Relaxed structures: GeS

The amount of Sb in GeS was varied, by putting it in place of one Ge atom in cells of 32, 16 and 8 atoms. In each cell the atoms and the lattice relaxed.

Sb substituting for Ge in GeS (R3m), 6.25% Sb, relaxed in PBEsol (GPAW):
{"group": "R3m", "cell": {"a": 15.034, "c": 9.575}, "sites": [["Ge", "9b", 0.0833, 0.1666, 0.6634], ["Ge", "9b", 0.1675, 0.3351, 0.3352], ["Ge", "9b", 0.1682, 0.0841, 0.3339], ["Ge", "18c", 0.0011, 0.2525, 0.998], ["S", "3a", 0, 0, 0.5235], ["S", "9b", 0.0835, 0.167, 0.191], ["S", "9b", 0.1668, 0.3336, 0.8572], ["S", "9b", 0.1724, 0.0862, 0.8488], ["S", "18c", 0.0834, 0.4161, 0.1886], ["Sb", "3a", 0, 0, 0.0047]]}

Sb substituting for Ge in GeS (R3m), 12.5% Sb, relaxed in PBEsol (GPAW):
16
Lattice="-0.0018 -3.7331 -6.4692 0 -7.4662 0 -6.5477 0 -4.3147" pbc="T T T"
Ge -3.292 -3.733 -8.607
S -4.685 -7.466 -6.475
Ge -0.032 -7.466 -6.456
S -4.652 -3.733 -6.47
Ge -3.292 -5.582 -5.402
Ge -3.292 -1.884 -5.402
Sb -6.454 -7.466 -4.315
S -1.384 -7.466 -4.313
S -1.499 -3.733 -4.244
Ge -0.032 -9.32 -3.242
S -4.683 -5.595 -3.233
Ge -0.032 -5.612 -3.242
S -4.683 -1.871 -3.233
Ge -3.188 -3.733 -2.157
S -1.498 -5.539 -1.114
S -1.498 -1.927 -1.114

Sb substituting for Ge in GeS (R3m), 25% Sb, relaxed in PBEsol (GPAW):
{"group": "R3m", "cell": {"a": 7.248, "c": 10.789}, "sites": [["Ge", "9b", 0.0065, 0.5033, 0.9814], ["S", "3a", 0, 0, 0.4426], ["S", "9b", 0.1697, 0.3394, 0.8421], ["Sb", "3a", 0, 0, 0.0029]]}
